Computed properties of ZrVSi2O7 (C2)

The starting structure is a calculated one from the Open Quantum Materials Database.

How was it computed?
VASP relaxed the cell in r2SCAN, with PBE PAW potentials (O, Si, V_sv, Zr_sv), a 520 eV cutoff, Gaussian smearing of 0.02 eV. That geometry also served for the hybrid HSE06 (VASP) and mBEEF (VASP). A copy was also relaxed with PBEsol (VASP).

Computing times, on virtual CPUs of a shared AMD EPYC server
Method | k-points | One run
r2SCAN (VASP) | 5×5×5 | not given
r2SCAN (GPAW) | 5×5×5 | 4 min on 6 CPUs
PBEsol (VASP) | 5×5×5 | not given
mBEEF (VASP) | 5×5×5 | not given
revTPSS (VASP) | 5×5×5 | not given
RS-DDH (VASP) | 3×3×3 | not given
HSE06 (VASP) | 3×3×3 | not given
One run is the wall time to compute the 11-atom cell from scratch, at fixed geometry with those k-points, plus any analysis of its bands, orbitals and charges, which differs between methods. One run of RS-DDH (VASP) leaves out the run for its permittivity.

mBEEF is a meta-GGA that was fitted to molecules, solids and adsorption together. mBEEF typically makes a semiconductor's gap 0.5 eV too narrow. The spins were started parallel.

What does the calculation predict?
Property | r2SCAN | HSE06 | PBEsol | mBEEF
Band gap (eV) | 1.39 | 2.85 | 0.54 | 1.50
Formation energy (eV/atom) | −3.090 | n/a | −2.807 | n/a
Spin moment per atom (μB) | 0.27 | 0.27 | 0.27 | 0.27
Volume per atom (Å³) | 11.71 | n/a | 11.57 | n/a
Harmonic-mean electron mass (m_e) | 2.128 | n/a | n/a | 2.442

In r2SCAN the valence edge is mainly V d; the conduction edge is mainly Zr d.

What is known of its stability?
At 0 K, PBEsol finds no imaginary vibration at the zone centre.

Where are the atoms?
The crystal is monoclinic (C2). Its primitive cell in fractional coordinates:
a, b, c = 5.368, 5.368, 4.73 Å; α, β, γ = 97.28°, 97.28°, 104.83°
O 0.3129 0.6871 0.5
O 0.9262 0.297 0.2834
O 0.703 0.0738 0.7166
O 0.3839 0.0741 0.2114
O 0.9259 0.6161 0.7886
O 0.7134 0.7757 0.2173
O 0.2243 0.2866 0.7827
Si 0.5349 0.9096 0.408
Si 0.0904 0.4651 0.592
V 0.6257 0.3743 0
Zr 0.9996 0.0004 0

Zr has 6 O at 2.09 to 2.15 Å; V has 6 O at 2.12 to 2.22 Å; Si has 4 O at 1.60 to 1.64 Å.